Relaxed structures from a DFT study of La on Ge's site in GeSe2 (I-42d)

They can include metastable forms and reference structures, such as a clean host or a free molecule. Learned potentials proposed many of the starting structures, and made any amorphous part.

A periodic cell (Ge15LaSe32, charge -1), relaxed in r2SCAN+rVV10:
48
Lattice="-11.5864 0 0 0 -11.5864 0 -5.7932 -5.7932 9.6418" pbc="T T T"
Ge -5.779 -11.564 0.038
La -11.654 -11.458 0.262
Se -4.319 -4.306 1.137
Se -7.216 -7.249 1.179
Se -1.814 -1.901 1.234
Se -7.192 -1.454 1.238
Se -4.374 -10.15 1.317
Se -1.298 -7.284 1.262
Se -10.226 -4.408 1.26
Se -9.673 -9.73 1.373
Ge -11.839 -3.08 2.43
Ge -5.765 -2.929 2.416
Ge -5.775 -8.624 2.465
Ge -11.264 -8.529 2.504
Se -10.332 -13.086 3.415
Se -12.783 -10.093 3.534
Se -4.2 -7.226 3.548
Se -7.308 -4.343 3.527
Se -4.417 -13.149 3.791
Se -13.102 -4.531 3.828
Se -7.104 -9.993 3.859
Se -10.057 -7.048 3.896
Ge -8.758 -2.826 4.65
Ge -14.368 -8.733 4.724
Ge -14.535 -3.026 4.946
Ge -8.605 -8.549 5.001
Se -7.323 -12.911 5.779
Se -4.245 -10.205 5.864
Se -12.927 -7.312 5.946
Se -10.221 -4.203 5.869
Se -13.034 -13.117 6.041
Se -10.106 -10.033 6.11
Se -7.223 -7.056 6.22
Se -4.33 -4.497 6.201
Ge -14.44 -11.599 7.186
Ge -8.714 -11.614 7.186
Ge -8.741 -5.494 7.221
Ge -14.417 -6.011 7.279
Se -15.923 -13.036 8.339
Se -13.003 -16.009 8.385
Se -7.521 -15.514 8.363
Se -7.207 -10.219 8.355
Se -10.091 -7.085 8.396
Se -10.111 -13.046 8.462
Se -13.049 -10.164 8.453
Se -15.679 -7.473 8.513
Ge -11.563 -11.584 9.636
Ge -5.769 -11.628 9.595

A periodic cell (Ge31LaSe64, charge -1), relaxed in r2SCAN+rVV10:
96
Lattice="0 -11.5864 -9.6418 -11.5864 0 -9.6418 11.5864 0 -9.6418" pbc="T T T"
La -0.071 -11.537 -28.627
Se -1.248 -10.074 -25.426
Se -4.317 -10.195 -22.998
Se -1.476 -7.307 -22.967
Se 1.471 -10.071 -22.909
Ge 2.869 -11.549 -21.713
Ge 2.913 -5.75 -21.634
Se -7.194 -10.169 -20.575
Se -4.396 -7.251 -20.561
Se -1.469 -4.419 -20.583
Se -1.471 -10.154 -20.518
Se 4.302 -10.146 -20.453
Se 1.44 -7.234 -20.514
Ge -0.019 -11.578 -19.298
Ge -5.789 -11.545 -19.278
Ge -0.044 -5.835 -19.316
Ge 5.771 -5.786 -19.228
Se -7.278 -7.238 -18.188
Se -4.353 -4.324 -18.192
Se -4.374 -10.091 -18.059
Se 1.395 -10.119 -18.08
Se -1.5 -7.277 -18.13
Se 7.167 -10.163 -18.049
Se -9.778 -9.643 -18
Se 4.312 -7.222 -18.03
Se 1.326 -4.423 -18.018
Se -1.828 -1.964 -18.015
Ge -0.068 -8.689 -16.875
Ge 5.729 -8.711 -16.858
Ge -5.829 -8.613 -16.907
Ge -5.802 -2.955 -16.902
Ge -11.353 -8.477 -16.813
Ge -0.246 -3.099 -16.811
Se -4.356 -7.162 -15.754
Se 1.227 -1.498 -15.785
Se -1.514 -10.105 -15.658
Se 7.257 -7.308 -15.71
Se -7.28 -4.398 -15.746
Se 4.288 -4.269 -15.71
Se 4.283 -10.136 -15.644
Se -7.215 -10.009 -15.595
Se 1.384 -7.274 -15.644
Se -4.414 -1.559 -15.593
Se -10.148 -7.027 -15.38
Se -1.467 -4.54 -15.379
Ge 8.727 -8.775 -14.57
Ge 2.823 -2.802 -14.566
Ge -3.015 -8.664 -14.5
Ge -8.62 -2.9 -14.484
Ge 2.814 -8.724 -14.424
Ge -8.653 -8.565 -14.389
Ge -2.968 -3.004 -14.396
Se -4.506 -10.167 -13.458
Se -7.143 -1.402 -13.42
Se 4.278 -1.377 -13.356
Se -1.569 -7.248 -13.27
Se 4.283 -7.226 -13.315
Se 1.438 -4.267 -13.318
Se 7.267 -4.346 -13.313
Se -1.51 -1.489 -13.279
Se 1.46 -10.209 -13.171
Se -10.068 -4.304 -13.243
Se -7.188 -7.215 -13.111
Se -4.44 -4.345 -13.115
Ge -3.031 -11.436 -12.094
Ge 8.665 -5.853 -12.132
Ge 2.882 -5.725 -12.13
Ge -8.623 -0.127 -12.064
Ge -2.911 -0.025 -12.07
Ge -2.961 -5.818 -11.999
Se -1.8 -9.905 -10.915
Se 1.421 -7.155 -10.943
Se -1.486 -4.341 -10.872
Se 4.352 -4.321 -10.921
Se -9.882 -1.61 -10.855
Se 1.426 -1.419 -10.883
Se 7.157 -1.398 -10.931
Se -4.341 -1.426 -10.807
Se -4.34 -7.255 -10.718
Se -7.298 -4.316 -10.705
Ge 5.772 -5.785 -9.705
Ge 0.006 -5.732 -9.674
Ge 5.745 -0.026 -9.635
Se 1.457 -4.288 -8.484
Se -1.35 -7.162 -8.379
Se -4.356 -4.353 -8.386
Se 4.33 -1.475 -8.41
Se -7.213 -1.408 -8.407
Se -1.438 -1.446 -8.437
Ge -5.774 -2.863 -7.218
Ge 0.022 -2.877 -7.231
Se -1.429 -4.299 -6.01
Se 1.47 -1.464 -6.014
Se -4.322 -1.441 -6.009
Ge -2.854 -2.851 -4.787
Se -1.509 -1.355 -3.534

A periodic cell (Ge15LaSe32, charge -1), relaxed in r2SCAN+rVV10:
48
Lattice="-11.5864 0 0 0 -11.5864 0 -5.7932 -5.7932 9.6418" pbc="T T T"
Ge -5.747 -11.563 0.054
Se -9.955 -9.983 1.093
Se -4.335 -4.322 1.149
Se -7.224 -7.276 1.183
Se -1.379 -7.266 1.239
Se -10.296 -4.341 1.215
Se -1.838 -1.708 1.243
Se -4.339 -10.145 1.322
Se -7.165 -1.405 1.303
Ge -11.384 -8.696 2.334
Ge -11.878 -2.961 2.383
Ge -5.769 -2.936 2.433
Ge -5.787 -8.662 2.458
Se -10.308 -13.041 3.373
Se -12.902 -10.15 3.474
Se -7.336 -4.334 3.515
Se -4.261 -7.253 3.588
Se -10.051 -7.197 3.64
Se -13.149 -4.451 3.74
Se -4.461 -13.152 3.848
Se -7.173 -10.057 3.785
Ge -8.823 -2.83 4.617
Ge -14.349 -8.738 4.707
Ge -8.654 -8.606 4.916
Ge -14.548 -3.004 4.968
Se -10.325 -4.267 5.726
Se -7.383 -12.926 5.773
Se -12.817 -7.293 5.773
Se -4.239 -10.195 5.868
Se -13.045 -13.129 6.092
Se -10.161 -10.025 6.087
Se -7.304 -6.994 6.107
Se -4.272 -4.596 6.203
Ge -8.871 -5.473 7.143
Ge -14.458 -11.583 7.205
Ge -8.762 -11.607 7.164
Ge -14.239 -6.049 7.212
Se -7.687 -15.489 8.325
Se -7.245 -10.215 8.334
Se -12.945 -16.002 8.381
Se -15.93 -13.024 8.371
Se -10.128 -7.107 8.362
Se -10.121 -13.053 8.459
Se -13.046 -10.157 8.467
Se -15.332 -7.634 8.453
La -5.904 -5.947 9.217
Ge -11.581 -11.602 9.633
Ge -5.818 -11.625 9.59

A periodic cell (Ge31LaSe64, charge -1), relaxed in r2SCAN+rVV10:
96
Lattice="0 -11.5864 -9.6418 -11.5864 0 -9.6418 11.5864 0 -9.6418" pbc="T T T"
Se -1.408 -10.122 -25.407
Ge -2.871 -8.759 -24.14
Se -4.324 -10.176 -22.911
Se 1.459 -10.106 -22.922
Se -1.443 -7.293 -22.933
Ge 2.878 -11.541 -21.694
Ge -2.86 -5.839 -21.721
Se -7.158 -10.246 -20.558
Se -4.358 -7.243 -20.553
Se -1.462 -10.174 -20.494
Se 1.469 -7.238 -20.519
Se -1.418 -4.399 -20.519
Se 4.286 -10.106 -20.44
Ge -0.009 -11.585 -19.266
Ge 0.028 -5.823 -19.288
Ge 5.723 -11.56 -19.248
Ge 5.779 -5.798 -19.223
Se -7.268 -7.269 -18.22
Se -4.341 -4.309 -18.218
Se -4.35 -10.127 -18.06
Se -10.038 -9.927 -18.125
Se -1.443 -7.273 -18.124
Se 1.421 -10.14 -18.043
Se 7.142 -10.15 -17.972
Se 4.313 -7.212 -17.996
Se 1.41 -4.418 -17.996
Se -1.654 -1.774 -18.022
Ge -5.84 -8.658 -16.944
Ge -0.044 -8.706 -16.856
Ge -11.484 -8.645 -16.89
Ge 5.716 -8.684 -16.786
Ge -0.133 -3.009 -16.834
Ge 5.855 -2.905 -16.79
Se -4.374 -7.173 -15.827
Se -7.239 -4.415 -15.822
Se 1.373 -1.491 -15.756
Se -7.301 -10.056 -15.71
Se -1.521 -10.106 -15.669
Se -4.336 -1.55 -15.659
Se 4.253 -10.136 -15.61
Se 1.365 -7.296 -15.564
Se 7.225 -7.28 -15.614
Se 4.352 -4.306 -15.609
Se -10.203 -7.159 -15.538
Se -1.41 -4.48 -15.468
Ge -8.695 -8.61 -14.455
Ge -3.024 -8.637 -14.548
Ge -8.589 -2.949 -14.543
Ge 2.857 -2.838 -14.493
Ge 2.784 -8.761 -14.356
Ge -2.92 -2.993 -14.427
Se -4.582 -10.116 -13.565
Se -7.052 -1.454 -13.563
Se -1.581 -7.207 -13.335
Se -10.036 -4.398 -13.349
Se 1.436 -4.3 -13.277
Se -1.484 -1.483 -13.275
Se 4.301 -1.402 -13.276
Se -7.204 -7.262 -13.194
Se 4.255 -7.293 -13.224
Se -4.417 -4.333 -13.169
Se 7.32 -4.295 -13.204
Se 1.487 -10.366 -13.133
Ge -3.151 -11.309 -12.109
Ge 2.854 -5.762 -12.076
Ge -8.477 -0.241 -12.109
Ge -2.903 -0.045 -12.05
Ge -8.64 -5.783 -12.031
Ge -2.981 -5.823 -12.02
Se -2.021 -9.746 -10.87
Se 1.407 -7.2 -10.881
Se -1.498 -4.365 -10.878
Se 4.344 -4.348 -10.906
Se -9.561 -1.823 -10.856
Se 1.437 -1.412 -10.856
Se 7.146 -1.329 -10.915
Se -4.306 -1.484 -10.794
Se -4.359 -7.268 -10.74
Se -7.266 -4.338 -10.743
Ge -0.048 -5.781 -9.652
Ge 5.789 -5.793 -9.706
Ge -5.749 -0.029 -9.61
Se 1.418 -4.323 -8.488
Se -1.43 -7.176 -8.351
Se -4.339 -4.381 -8.364
Se 4.33 -1.46 -8.411
Se -1.439 -1.442 -8.402
Se -7.166 -1.44 -8.323
Ge 5.816 -2.93 -7.29
Ge 0.017 -2.89 -7.22
Se -4.273 -1.459 -5.959
Se 1.48 -1.49 -6.015
Se -1.389 -4.294 -5.919
Ge -2.801 -2.831 -4.705
Se -1.523 -1.188 -3.496
La -0.089 -0.094 -0.428

A periodic cell (Ge15LaSe32, charge +1), relaxed in r2SCAN+rVV10:
48
Lattice="-11.5864 0 0 0 -11.5864 0 -5.7932 -5.7932 9.6418" pbc="T T T"
La -1.615 -10.958 0.798
Se -4.304 -4.388 0.979
Se -1.572 -2.183 0.963
Se -10.132 -4.632 1.131
Se -7.18 -1.48 1.08
Se -1.334 -7.473 1.175
Se -7.201 -7.243 1.201
Se -9.702 -10.23 1.419
Se -4.5 -10.088 1.409
Ge -5.721 -2.97 2.244
Ge -11.679 -3.265 2.32
Ge -11.334 -8.627 2.476
Ge -5.807 -8.485 2.608
Se -10.299 -13.241 3.357
Se -7.232 -4.374 3.412
Se -4.292 -13.176 3.528
Se -9.963 -7.192 3.705
Se -4.195 -7.109 3.661
Se -13.046 -4.676 3.685
Se -12.812 -9.997 3.807
Se -7.111 -10.044 3.801
Ge -8.728 -2.925 4.56
Ge -2.86 -3.083 4.7
Ge -8.612 -8.672 5.021
Ge -14.527 -8.629 4.97
Se -7.364 -12.884 5.59
Se -10.174 -4.409 5.708
Se -13.024 -13.16 5.867
Se -4.335 -10.279 5.926
Se -4.388 -4.34 6.01
Se -10.146 -10.038 6.18
Se -7.184 -7.175 6.164
Se -13.312 -7.325 6.544
Ge -14.467 -11.758 7.116
Ge -8.743 -11.725 7.106
Ge -8.594 -5.482 7.063
Ge -14.596 -5.52 7.492
Se -7.227 -15.458 7.934
Se -12.832 -15.754 8.327
Se -15.946 -13.232 8.252
Se -7.231 -10.369 8.303
Se -13.06 -10.316 8.344
Se -10.108 -13.206 8.367
Se -9.769 -6.887 8.647
Se -16.049 -6.105 9.444
Ge -5.754 -11.777 9.472
Ge -11.546 -11.701 9.525
Ge -11.599 -17.285 9.637

A periodic cell (Ge15LaSe32, atomic moments summing to 0.6 μB), relaxed in r2SCAN+rVV10:
48
Lattice="-11.5864 0 0 0 -11.5864 0 -5.7932 -5.7932 9.6418" pbc="T T T"
Ge -5.831 -5.779 0.12
Ge -5.776 -11.557 0.156
Se -1.59 -1.328 0.977
Se -10.053 -10.209 1.135
Se -1.383 -7.295 1.224
Se -10.275 -4.282 1.171
Se -7.234 -7.282 1.316
Se -4.388 -4.308 1.305
Se -4.351 -10.173 1.442
Se -7.216 -1.365 1.414
Ge -11.801 -2.747 2.199
Ge -11.436 -8.776 2.308
Ge -5.799 -8.686 2.574
Ge -5.808 -2.879 2.551
Se -10.246 -12.946 3.384
Se -12.946 -10.182 3.508
Se -13.13 -4.231 3.518
Se -10.061 -7.281 3.563
Se -7.346 -4.3 3.647
Se -4.28 -7.257 3.687
Se -4.458 -13.035 3.883
Se -7.173 -10.118 3.894
Ge -8.941 -2.854 4.678
Ge -14.317 -8.722 4.765
Ge -14.458 -14.439 4.898
Ge -8.726 -8.682 4.912
Se -12.738 -7.226 5.722
Se -10.481 -4.364 5.656
Se -7.492 -13.038 5.952
Se -4.191 -10.16 5.977
Se -10.222 -10.051 6.145
Se -7.442 -6.979 6.092
Se -4.116 -4.584 6.069
Se -12.978 -13.093 6.162
Ge -9.069 -5.53 7.149
Ge -14.106 -6.012 7.216
Ge -14.427 -11.579 7.291
Ge -8.823 -11.594 7.282
Se -8.032 -15.504 8.445
Se -15.955 -13.025 8.407
Se -7.282 -10.173 8.395
Se -12.907 -15.95 8.457
Se -15.24 -7.565 8.48
Se -10.211 -7.172 8.462
Se -10.18 -13.028 8.585
Se -13.078 -10.129 8.591
La -5.759 -5.659 8.573
Ge -5.832 -11.597 9.612

A periodic cell (Ge15LaSe32, charge +1), relaxed in HSE06:
48
Lattice="-11.5864 0 0 0 -11.5864 0 -5.7932 -5.7932 9.6418" pbc="T T T"
Ge -0.013 -5.802 0.001
Ge -5.772 -11.591 0.269
Ge -5.802 -5.8 0.252
Se -0.896 -0.775 0.838
Se -10.74 -10.758 0.88
Se -1.471 -7.297 1.144
Se -10.147 -4.268 1.087
Se -7.24 -7.28 1.418
Se -4.353 -4.357 1.438
Se -4.364 -10.153 1.506
Se -7.207 -1.451 1.47
Ge -11.446 -2.584 2.135
Ge -11.749 -8.956 2.217
Ge -5.749 -2.874 2.646
Ge -5.827 -8.718 2.658
Se -10.089 -7.626 3.241
Se -13.045 -3.93 3.221
Se -10.006 -12.938 3.521
Se -13.133 -10.224 3.615
Se -4.41 -12.93 3.869
Se -7.165 -10.234 3.908
Se -4.378 -7.277 3.87
Se -7.173 -4.307 3.9
Ge -14.25 -14.202 4.758
Ge -8.897 -8.944 4.785
Ge -14.366 -8.689 4.926
Ge -8.854 -2.919 4.852
Se -12.652 -7.263 5.72
Se -10.51 -4.401 5.65
Se -3.731 -4.468 5.863
Se -7.766 -7.15 5.961
Se -7.472 -13.053 6.099
Se -4.186 -10.165 6.146
Se -12.85 -13 6.195
Se -10.323 -10.169 6.181
Ge -13.905 -5.935 7.206
Ge -9.228 -5.64 7.211
Ge -14.37 -11.599 7.373
Ge -8.827 -11.589 7.357
La -5.794 -5.675 7.499
Se -7.262 -10.17 8.443
Se -15.256 -7.339 8.42
Se -7.983 -15.762 8.48
Se -15.905 -13.032 8.486
Se -12.821 -15.927 8.556
Se -10.281 -7.246 8.574
Se -10.16 -13.011 8.672
Se -13.009 -10.169 8.662

A periodic cell (Ge15LaSe32, charge -1), relaxed in HSE06:
48
Lattice="-11.5864 0 0 0 -11.5864 0 -5.7932 -5.7932 9.6418" pbc="T T T"
La -10.857 -0.5 0.659
Se -9.863 -9.462 1.111
Se -7.227 -7.229 1.091
Se -4.399 -10.132 1.177
Se -1.401 -7.053 1.224
Se -4.41 -4.301 1.151
Se -10.296 -4.209 1.236
Se -7.215 -1.459 1.259
Se -1.731 -1.705 1.427
Ge -5.804 -8.638 2.354
Ge -11.434 -8.413 2.396
Ge -5.855 -2.983 2.464
Ge -11.926 -3.104 2.578
Se -12.884 -10.025 3.384
Se -4.264 -7.24 3.474
Se -7.362 -4.395 3.596
Se -10.38 -13.205 3.705
Se -7.224 -9.982 3.668
Se -4.462 -13.171 3.752
Se -10.151 -7.002 3.815
Se -13.126 -4.553 3.947
Ge -2.821 -8.725 4.632
Ge -8.686 -8.522 4.849
Ge -8.703 -14.493 4.856
Ge -3.004 -3.01 4.962
Se -4.252 -10.285 5.68
Se -12.941 -7.31 5.812
Se -7.272 -12.947 5.915
Se -10.114 -10.087 5.929
Se -13.102 -13.134 6.088
Se -7.231 -7.228 6.15
Se -4.371 -4.462 6.199
Se -9.985 -4.294 6.248
Ge -14.484 -11.543 7.144
Ge -14.456 -6.062 7.124
Ge -8.703 -11.527 7.152
Ge -8.488 -5.707 7.487
Se -15.767 -7.702 8.016
Se -15.992 -12.899 8.338
Se -7.281 -10.064 8.335
Se -10.142 -12.962 8.364
Se -13.092 -10.102 8.407
Se -10.127 -7.196 8.42
Se -13.188 -16.135 8.464
Se -6.977 -16.163 8.772
Ge -11.606 -11.546 9.557
Ge -5.828 -11.463 9.563
Ge -11.59 -5.825 9.638

A periodic cell (Ge15LaSe32, net moment 1 μB), relaxed in HSE06:
48
Lattice="-11.5864 0 0 0 -11.5864 0 -5.7932 -5.7932 9.6418" pbc="T T T"
La -10.386 -0.602 0.953
Se -9.953 -9.402 1.091
Se -7.253 -7.204 1.087
Se -4.424 -10.136 1.178
Se -1.451 -7.034 1.161
Se -4.409 -4.306 1.168
Se -7.208 -1.493 1.203
Se -10.204 -4.278 1.257
Se -1.417 -1.621 1.427
Ge -5.83 -8.613 2.339
Ge -11.555 -8.414 2.386
Ge -5.837 -2.982 2.473
Ge -11.821 -3.173 2.603
Se -12.995 -10.011 3.4
Se -4.313 -7.216 3.492
Se -4.41 -13.096 3.626
Se -7.243 -10.003 3.61
Se -7.297 -4.407 3.64
Se -10.273 -7.048 3.837
Se -10.336 -13.317 3.876
Se -13.141 -4.557 3.918
Ge -2.884 -8.687 4.674
Ge -8.781 -8.598 4.772
Ge -2.958 -14.501 4.865
Ge -8.595 -14.537 4.968
Se -4.323 -10.174 5.796
Se -10.147 -10.167 5.904
Se -13.094 -13.028 6.006
Se -7.202 -12.955 5.997
Se -13.054 -7.313 5.976
Se -7.296 -7.304 6.021
Se -4.391 -4.294 6.101
Se -9.913 -4.312 6.359
Ge -14.5 -11.509 7.129
Ge -14.576 -5.918 7.097
Ge -8.682 -11.52 7.167
Ge -8.461 -5.835 7.464
Se -16.258 -7.309 7.883
Se -15.969 -12.886 8.333
Se -10.141 -12.944 8.37
Se -13.067 -10.101 8.374
Se -7.273 -10.046 8.356
Se -13.269 -16.107 8.517
Se -10.128 -7.225 8.466
Se -6.687 -16.455 8.649
Ge -11.608 -11.535 9.567
Ge -5.806 -11.457 9.557
Ge -11.606 -5.8 9.61

A periodic cell (Ge15LaSe32, charge +1), relaxed in DD-RSH-CAM:
48
Lattice="-11.5864 0 0 0 -11.5864 0 -5.7932 -5.7932 9.6418" pbc="T T T"
Ge -5.803 -5.799 0.246
Ge -5.772 -11.59 0.266
Se -0.888 -0.776 0.845
Se -10.747 -10.757 0.881
Se -1.453 -7.302 1.141
Se -10.16 -4.263 1.082
Se -7.228 -7.28 1.42
Se -4.366 -4.357 1.442
Se -4.371 -10.156 1.508
Se -7.201 -1.449 1.469
Ge -11.445 -2.582 2.143
Ge -11.747 -8.962 2.226
Ge -5.824 -8.719 2.664
Ge -5.753 -2.873 2.652
Se -10.086 -7.626 3.238
Se -13.048 -3.93 3.217
Se -10.002 -12.934 3.519
Se -13.14 -10.231 3.612
Se -4.412 -12.933 3.872
Se -7.164 -10.231 3.91
Se -4.379 -7.275 3.87
Se -7.173 -4.309 3.899
Ge -14.253 -14.206 4.755
Ge -8.894 -8.939 4.781
Ge -8.852 -2.917 4.845
Ge -14.365 -8.688 4.918
Se -10.503 -4.401 5.644
Se -12.656 -7.263 5.718
Se -3.72 -4.475 5.863
Se -7.778 -7.146 5.966
Se -7.483 -13.05 6.099
Se -4.171 -10.162 6.147
Se -12.865 -12.999 6.195
Se -10.309 -10.17 6.179
Ge -13.899 -5.938 7.207
Ge -9.237 -5.637 7.214
Ge -14.371 -11.598 7.382
Ge -8.825 -11.589 7.365
La -5.793 -5.674 7.497
Se -7.263 -10.166 8.444
Se -15.251 -7.339 8.42
Se -7.99 -15.764 8.484
Se -15.904 -13.036 8.487
Se -12.816 -15.928 8.55
Se -10.289 -7.246 8.569
Se -10.161 -13.012 8.671
Se -13.012 -10.165 8.665
Ge -5.805 -11.595 9.633

A periodic cell (Ge15LaSe32, charge -1), relaxed in DD-RSH-CAM:
48
Lattice="-11.5864 0 0 0 -11.5864 0 -5.7932 -5.7932 9.6418" pbc="T T T"
La -10.854 -0.499 0.664
Se -9.862 -9.457 1.117
Se -7.223 -7.228 1.093
Se -4.406 -10.133 1.177
Se -1.399 -7.052 1.223
Se -4.41 -4.301 1.152
Se -10.302 -4.212 1.239
Se -7.217 -1.458 1.256
Se -1.733 -1.709 1.437
Ge -5.803 -8.636 2.355
Ge -11.434 -8.41 2.394
Ge -5.855 -2.982 2.457
Ge -11.927 -3.108 2.581
Se -12.881 -10.018 3.384
Se -4.264 -7.243 3.475
Se -7.361 -4.384 3.594
Se -10.379 -13.213 3.704
Se -7.223 -9.974 3.668
Se -4.462 -13.182 3.751
Se -10.15 -7.008 3.816
Se -13.129 -4.55 3.948
Ge -2.82 -8.725 4.63
Ge -8.705 -14.495 4.859
Ge -8.685 -8.522 4.852
Ge -3.003 -3.01 4.965
Se -4.248 -10.283 5.678
Se -12.944 -7.312 5.81
Se -7.277 -12.947 5.914
Se -10.112 -10.085 5.929
Se -13.106 -13.133 6.091
Se -7.233 -7.227 6.149
Se -4.367 -4.463 6.196
Se -9.985 -4.293 6.248
Ge -14.487 -11.543 7.142
Ge -8.703 -11.526 7.149
Ge -14.452 -6.061 7.119
Ge -8.491 -5.708 7.481
Se -15.765 -7.695 8.011
Se -15.992 -12.893 8.339
Se -7.281 -10.07 8.335
Se -10.143 -12.953 8.363
Se -13.09 -10.112 8.405
Se -10.123 -7.191 8.423
Se -13.185 -16.142 8.463
Se -6.982 -16.171 8.769
Ge -11.604 -11.545 9.561
Ge -5.829 -11.463 9.563
Ge -11.59 -5.828 9.638

A periodic cell (Ge15LaSe32, net moment 1 μB), relaxed in DD-RSH-CAM:
48
Lattice="-11.5864 0 0 0 -11.5864 0 -5.7932 -5.7932 9.6418" pbc="T T T"
La -10.388 -0.6 0.966
Se -9.947 -9.401 1.093
Se -7.252 -7.205 1.09
Se -4.425 -10.134 1.172
Se -1.454 -7.038 1.164
Se -4.41 -4.306 1.164
Se -7.218 -1.494 1.204
Se -10.205 -4.279 1.255
Se -1.433 -1.627 1.444
Ge -5.828 -8.613 2.339
Ge -11.547 -8.407 2.386
Ge -5.838 -2.979 2.467
Ge -11.821 -3.179 2.603
Se -12.99 -10 3.398
Se -4.309 -7.218 3.49
Se -4.406 -13.099 3.619
Se -7.248 -9.989 3.613
Se -7.303 -4.396 3.636
Se -10.272 -7.042 3.844
Se -10.336 -13.32 3.863
Se -13.146 -4.556 3.917
Ge -2.885 -8.688 4.674
Ge -8.781 -8.589 4.781
Ge -2.96 -14.502 4.865
Ge -8.601 -14.532 4.966
Se -4.322 -10.174 5.799
Se -10.144 -10.162 5.907
Se -13.093 -13.035 6.007
Se -7.199 -12.955 5.993
Se -13.049 -7.316 5.967
Se -7.287 -7.299 6.029
Se -4.385 -4.301 6.102
Se -9.918 -4.308 6.354
Ge -14.498 -11.513 7.127
Ge -14.567 -5.922 7.091
Ge -8.68 -11.522 7.162
Ge -8.474 -5.836 7.455
Se -16.248 -7.311 7.886
Se -15.97 -12.883 8.333
Se -10.138 -12.938 8.371
Se -13.067 -10.105 8.37
Se -7.271 -10.054 8.355
Se -13.268 -16.111 8.515
Se -10.127 -7.223 8.476
Se -6.693 -16.471 8.642
Ge -11.611 -11.536 9.567
Ge -5.807 -11.461 9.562
Ge -11.611 -5.803 9.616
